Relaxed structures: TiFe5

In TiFe5, a fraction x of the Ti atoms was replaced by Hf. Every composition used one cell of 12 atoms with 2 of these sites, and the atoms and the lattice relaxed.

TiFe5 (Cmmm), spin-polarized, relaxed in r2SCAN (doubtful):
{"group": "Cmmm", "cell": {"a": 4.099, "b": 8.826, "c": 4.036}, "sites": [["Fe", "2c", 0, 0.5, 0.5], ["Fe", "4i", 0, 0.3305, 0], ["Fe", "4j", 0, 0.1721, 0.5], ["Ti", "2a", 0, 0, 0]]}

TiFe5 (started in Cmmm), spin-polarized, relaxed in PBEsol (doubtful):
{"group": "P2/m", "cell": {"a": 3.993, "b": 3.99, "c": 4.741, "beta": 114.88}, "sites": [["Fe", "1e", 0.5, 0.5, 0], ["Fe", "2m", 0.3313, 0, 0.6627], ["Fe", "2n", 0.1714, 0.5, 0.3428], ["Ti", "1a", 0, 0, 0]]}

HfTiFe10 (C2/m), spin-polarized, relaxed in PBEsol (doubtful):
{"group": "C2/m", "cell": {"a": 8.077, "b": 8.043, "c": 4.821, "beta": 114.72}, "sites": [["Fe", "4e", 0.25, 0.25, 0], ["Fe", "4i", 0.16, 0.5, 0.66], ["Fe", "4i", 0.1693, 0, 0.6563], ["Fe", "8j", 0.0872, 0.2545, 0.3491], ["Hf", "2a", 0, 0, 0], ["Ti", "2b", 0, 0.5, 0]]}

HfFe5 (P2/m), spin-polarized, relaxed in r2SCAN:
{"group": "P2/m", "cell": {"a": 4.165, "b": 4.076, "c": 5.057, "beta": 114.3}, "sites": [["Fe", "1e", 0.5, 0.5, 0], ["Fe", "2m", 0.3243, 0, 0.6485], ["Fe", "2n", 0.1792, 0.5, 0.3582], ["Hf", "1a", 0, 0, 0]]}

HfFe5 (started in P2/m), spin-polarized, relaxed in PBEsol (doubtful: it relaxed to a cell whose proportions differ from the given one's by over 8%):
{"group": "Cmmm", "cell": {"a": 4.065, "b": 8.997, "c": 4.032}, "sites": [["Fe", "2c", 0, 0.5, 0.5], ["Fe", "4i", 0, 0.3256, 0], ["Fe", "4j", 0, 0.1779, 0.5], ["Hf", "2a", 0, 0, 0]]}

HfFe5 (P2/m), spin-polarized, relaxed in HSE06:
{"group": "P2/m", "cell": {"a": 4.375, "b": 4.164, "c": 5.163, "beta": 115.05}, "sites": [["Fe", "1e", 0.5, 0.5, 0], ["Fe", "2m", 0.3252, 0, 0.65], ["Fe", "2n", 0.1821, 0.5, 0.3643], ["Hf", "1a", 0, 0, 0]]}
